Relaxed structures: PtPdAgAl

One point defect at a time was put into PtPdAgAl: Pd-on-Al antisite; Pt-on-Al antisite; Pd-on-Ag antisite. The perfect cell has 32 atoms. Its lattice was held, and the atoms relaxed.

PtPdAgAl (P4mm), relaxed in PBEsol:
{"group": "P4mm", "cell": {"a": 2.879, "c": 7.157}, "sites": [["Ag", "1b", 0.5, 0.5, 0.2812], ["Al", "1b", 0.5, 0.5, 0.7844], ["Pd", "1a", 0, 0, 0.003], ["Pt", "1a", 0, 0, 0.5664]]}

PtPdAgAl (P4mm), relaxed in r2SCAN+SOC:
{"group": "P4mm", "cell": {"a": 2.89, "c": 7.237}, "sites": [["Ag", "1b", 0.5, 0.5, 0.2812], ["Al", "1b", 0.5, 0.5, 0.7837], ["Pd", "1a", 0, 0, 0.0009], ["Pt", "1a", 0, 0, 0.5692]]}

A neutral Pd-on-Al antisite in PtPdAgAl (P4mm), 32-atom cell, relaxed in r2SCAN (doubtful: the result may have an error that comes from the set-up or the analysis):
{"group": "I4mm", "cell": {"a": 8.182, "c": 14.467}, "sites": [["Ag", "2a", 0, 0, 0.3607], ["Ag", "2a", 0, 0, 0.8595], ["Ag", "4b", 0, 0.5, 0.3582], ["Ag", "8c", 0.2499, 0.2499, 0.3595], ["Al", "2a", 0, 0, 0.6081], ["Al", "4b", 0, 0.5, 0.1092], ["Al", "8c", 0.2399, 0.2399, 0.1087], ["Pd", "2a", 0, 0, 0.1039], ["Pd", "8d", 0, 0.2482, 0.5016], ["Pd", "8d", 0, 0.2613, 0.9935], ["Pt", "8d", 0, 0.2483, 0.7135], ["Pt", "8d", 0, 0.2563, 0.2214]]}

A neutral Pd-on-Al antisite in PtPdAgAl (P4mm), 32-atom cell, relaxed in PBEsol (doubtful: the result may have an error that comes from the set-up or the analysis):
{"group": "I4mm", "cell": {"a": 8.143, "c": 14.313}, "sites": [["Ag", "2a", 0, 0, 0.361], ["Ag", "2a", 0, 0, 0.859], ["Ag", "4b", 0, 0.5, 0.3585], ["Ag", "8c", 0.25, 0.25, 0.8595], ["Al", "2a", 0, 0, 0.6075], ["Al", "4b", 0, 0.5, 0.1086], ["Al", "8c", 0.2395, 0.2395, 0.1081], ["Pd", "2a", 0, 0, 0.1048], ["Pd", "8d", 0, 0.2488, 0.5005], ["Pd", "8d", 0, 0.2597, 0.9923], ["Pt", "8d", 0, 0.2485, 0.7148], ["Pt", "8d", 0, 0.2559, 0.2232]]}

A neutral Pt-on-Al antisite in PtPdAgAl (P4mm), 32-atom cell, relaxed in r2SCAN (doubtful: the result may have an error that comes from the set-up or the analysis):
{"group": "I4mm", "cell": {"a": 8.182, "c": 14.467}, "sites": [["Ag", "2a", 0, 0, 0.3616], ["Ag", "2a", 0, 0, 0.8584], ["Ag", "4b", 0, 0.5, 0.3584], ["Ag", "8c", 0.2499, 0.2499, 0.3595], ["Al", "2a", 0, 0, 0.608], ["Al", "4b", 0, 0.5, 0.1089], ["Al", "8c", 0.239, 0.239, 0.1086], ["Pd", "8d", 0, 0.2484, 0.5019], ["Pd", "8d", 0, 0.2612, 0.9928], ["Pt", "2a", 0, 0, 0.1046], ["Pt", "8d", 0, 0.2484, 0.713], ["Pt", "8d", 0, 0.2572, 0.2223]]}

A neutral Pt-on-Al antisite in PtPdAgAl (P4mm), 32-atom cell, relaxed in PBEsol (doubtful: the result may have an error that comes from the set-up or the analysis):
{"group": "I4mm", "cell": {"a": 8.143, "c": 14.313}, "sites": [["Ag", "2a", 0, 0, 0.3617], ["Ag", "2a", 0, 0, 0.8581], ["Ag", "4b", 0, 0.5, 0.3586], ["Ag", "8c", 0.25, 0.25, 0.3594], ["Al", "2a", 0, 0, 0.6074], ["Al", "4b", 0, 0.5, 0.1084], ["Al", "8c", 0.239, 0.239, 0.1081], ["Pd", "8d", 0, 0.2489, 0.5008], ["Pd", "8d", 0, 0.2597, 0.9916], ["Pt", "2a", 0, 0, 0.1053], ["Pt", "8d", 0, 0.2486, 0.7145], ["Pt", "8d", 0, 0.2566, 0.2239]]}

A neutral Pd-on-Ag antisite in PtPdAgAl (P4mm), 32-atom cell, relaxed in r2SCAN:
{"group": "I4mm", "cell": {"a": 8.182, "c": 14.467}, "sites": [["Ag", "2a", 0, 0, 0.8596], ["Ag", "4b", 0, 0.5, 0.3593], ["Ag", "8c", 0.2481, 0.2481, 0.3595], ["Al", "2a", 0, 0, 0.1071], ["Al", "2a", 0, 0, 0.6087], ["Al", "4b", 0, 0.5, 0.1085], ["Al", "8c", 0.2499, 0.2499, 0.6083], ["Pd", "2a", 0, 0, 0.3582], ["Pd", "8d", 0, 0.248, 0.4992], ["Pd", "8d", 0, 0.2509, 0.9994], ["Pt", "8d", 0, 0.248, 0.2155], ["Pt", "8d", 0, 0.2504, 0.7156]]}

A neutral Pd-on-Ag antisite in PtPdAgAl (P4mm), 32-atom cell, relaxed in PBEsol:
{"group": "I4mm", "cell": {"a": 8.143, "c": 14.313}, "sites": [["Ag", "2a", 0, 0, 0.8595], ["Ag", "4b", 0, 0.5, 0.3593], ["Ag", "8c", 0.2483, 0.2483, 0.3595], ["Al", "2a", 0, 0, 0.1068], ["Al", "2a", 0, 0, 0.6083], ["Al", "4b", 0, 0.5, 0.1081], ["Al", "8c", 0.2499, 0.2499, 0.6079], ["Pd", "2a", 0, 0, 0.3583], ["Pd", "8d", 0, 0.248, 0.498], ["Pd", "8d", 0, 0.2508, 0.9983], ["Pt", "8d", 0, 0.248, 0.2172], ["Pt", "8d", 0, 0.2504, 0.7171]]}

A neutral Pd-on-Ag antisite in PtPdAgAl (P4mm), 32-atom cell, relaxed in r2SCAN+SOC:
{"group": "I4mm", "cell": {"a": 8.173, "c": 14.473}, "sites": [["Ag", "2a", 0, 0, 0.8596], ["Ag", "4b", 0, 0.5, 0.3593], ["Ag", "8c", 0.2482, 0.2482, 0.3595], ["Al", "2a", 0, 0, 0.1071], ["Al", "2a", 0, 0, 0.6086], ["Al", "4b", 0, 0.5, 0.1084], ["Al", "8c", 0.2499, 0.2499, 0.6083], ["Pd", "2a", 0, 0, 0.3579], ["Pd", "8d", 0, 0.248, 0.4991], ["Pd", "8d", 0, 0.2508, 0.9994], ["Pt", "8d", 0, 0.248, 0.2158], ["Pt", "8d", 0, 0.2503, 0.7158]]}
